Relaxed structures: Si3C2Ge

One point defect at a time was put into Si3C2Ge: C vacancy (site 2 of 3); Si vacancy (site 1 of 4). The perfect cell has 24 atoms. Its lattice was held, and the atoms relaxed.

A neutral C vacancy (site 2 of 3) in Si3C2Ge (Pmm2), 24-atom cell, relaxed in PBEsol (GPAW):
{"group": "Amm2", "cell": {"a": 10.577, "b": 6.176, "c": 9.609}, "sites": [["C", "2a", 0, 0, 0.0188], ["C", "4c", 0.3568, 0, 0.0092], ["C", "4c", 0.3598, 0, 0.4976], ["C", "4e", 0.5, 0.2457, 0.7535], ["Ge", "8f", 0.1721, 0.2194, 0.7608], ["Si", "2b", 0.5, 0, 0.1381], ["Si", "2b", 0.5, 0, 0.6311], ["Si", "4c", 0.1762, 0, 0.5376], ["Si", "4c", 0.1782, 0, 0.0908], ["Si", "4d", 0, 0.2394, 0.42], ["Si", "8f", 0.365, 0.2445, 0.8868]]}

A neutral Si vacancy (site 1 of 4) in Si3C2Ge (Pmm2), 24-atom cell, relaxed in PBEsol (GPAW):
23
Lattice="-4.8044 -3.088 0 -4.8044 3.088 0 0 0 -10.5769" pbc="T T T"
Si -3.678 1.544 -10.552
Ge -2.487 -1.544 -8.764
Si -5.405 0.004 -8.655
Si -0.601 -0.004 -8.655
Ge -2.415 1.544 -8.601
C -9.583 -0.001 -6.697
C -4.778 0.001 -6.697
Si -3.659 -1.544 -6.56
Si -3.658 1.544 -6.6
C -7.196 -1.544 -5.176
Si -6.05 0.005 -5.149
Si -1.245 -0.005 -5.149
C -7.19 1.544 -5.124
Si -3.681 1.544 -3.74
C -4.858 0.071 -3.605
C -4.858 3.017 -3.605
Ge -3.698 -1.544 -3.37
Ge -7.131 -1.544 -1.834
Si -0.858 -0.332 -1.783
Si -5.662 0.332 -1.783
Si -3.745 -1.544 -0.363
C -9.556 -0.013 0
C -4.752 0.013 0
